Relaxed structures: GeSi2

Biaxial strain was applied to GeSi2 in the (001) plane. Positive strain is tensile. The atoms and the rest of the lattice relaxed, so that the only stress is the imposed one.

GeSi2 (Imma), relaxed in PBEsol (Quantum ESPRESSO):
{"group": "Imma", "cell": {"a": 3.896, "b": 11.674, "c": 5.499}, "sites": [["Ge", "4e", 0, 0.25, 0.3824], ["Si", "8h", 0, 0.0804, 0.6286]]}

GeSi2 (Imma), -1% biaxial strain in the (001) plane, relaxed in PBEsol (Quantum ESPRESSO):
{"group": "Imma", "cell": {"a": 3.857, "b": 11.558, "c": 5.541}, "sites": [["Ge", "4e", 0, 0.25, 0.3823], ["Si", "8h", 0, 0.0804, 0.6286]]}

GeSi2 (Imma), -1% biaxial strain in the (001) plane, relaxed in LDA (GPAW):
{"group": "Imma", "cell": {"a": 3.837, "b": 11.502, "c": 5.514}, "sites": [["Ge", "4e", 0, 0.25, 0.618], ["Si", "8h", 0, 0.0804, 0.3714]]}

GeSi2 (Imma), -1% biaxial strain in the (001) plane, relaxed in r2SCAN (VASP):
{"group": "Imma", "cell": {"a": 3.86, "b": 11.572, "c": 5.546}, "sites": [["Ge", "4e", 0, 0.25, 0.3822], ["Si", "8h", 0, 0.0804, 0.6285]]}

GeSi2 (Imma), -2% biaxial strain in the (001) plane, relaxed in PBEsol (Quantum ESPRESSO):
{"group": "Imma", "cell": {"a": 3.818, "b": 11.441, "c": 5.584}, "sites": [["Ge", "4e", 0, 0.25, 0.3823], ["Si", "8h", 0, 0.0803, 0.6286]]}

GeSi2 (Imma), -2% biaxial strain in the (001) plane, relaxed in LDA (GPAW):
{"group": "Imma", "cell": {"a": 3.798, "b": 11.386, "c": 5.557}, "sites": [["Ge", "4e", 0, 0.25, 0.6181], ["Si", "8h", 0, 0.0803, 0.3715]]}

GeSi2 (Imma), -2% biaxial strain in the (001) plane, relaxed in r2SCAN (VASP):
{"group": "Imma", "cell": {"a": 3.821, "b": 11.455, "c": 5.586}, "sites": [["Ge", "4e", 0, 0.25, 0.6178], ["Si", "8h", 0, 0.0804, 0.3716]]}

GeSi2 (Imma), -3% biaxial strain in the (001) plane, relaxed in PBEsol (Quantum ESPRESSO):
{"group": "Imma", "cell": {"a": 3.78, "b": 11.324, "c": 5.626}, "sites": [["Ge", "4e", 0, 0.25, 0.3822], ["Si", "8h", 0, 0.0803, 0.6285]]}

GeSi2 (Imma), -3% biaxial strain in the (001) plane, relaxed in LDA (GPAW):
{"group": "Imma", "cell": {"a": 3.759, "b": 11.27, "c": 5.6}, "sites": [["Ge", "4e", 0, 0.25, 0.3819], ["Si", "8h", 0, 0.0803, 0.6285]]}

GeSi2 (Imma), -3% biaxial strain in the (001) plane, relaxed in r2SCAN (VASP):
{"group": "Imma", "cell": {"a": 3.782, "b": 11.338, "c": 5.625}, "sites": [["Ge", "4e", 0, 0.25, 0.3821], ["Si", "8h", 0, 0.0803, 0.6284]]}

GeSi2 (Imma), -3% biaxial strain in the (001) plane, other dimensions held, relaxed in PBEsol (Quantum ESPRESSO):
{"group": "Imma", "cell": {"a": 3.78, "b": 11.324, "c": 5.499}, "sites": [["Ge", "4e", 0, 0.25, 0.3824], ["Si", "8h", 0, 0.0804, 0.6286]]}

GeSi2 (Imma), -3% biaxial strain in the (001) plane, other dimensions held, relaxed in LDA (GPAW):
{"group": "Imma", "cell": {"a": 3.759, "b": 11.27, "c": 5.471}, "sites": [["Ge", "4e", 0, 0.25, 0.3821], ["Si", "8h", 0, 0.0804, 0.6286]]}

GeSi2 (Imma), -3% biaxial strain in the (001) plane, other dimensions held, relaxed in r2SCAN (VASP):
{"group": "Imma", "cell": {"a": 3.782, "b": 11.338, "c": 5.506}, "sites": [["Ge", "4e", 0, 0.25, 0.3823], ["Si", "8h", 0, 0.0804, 0.6284]]}
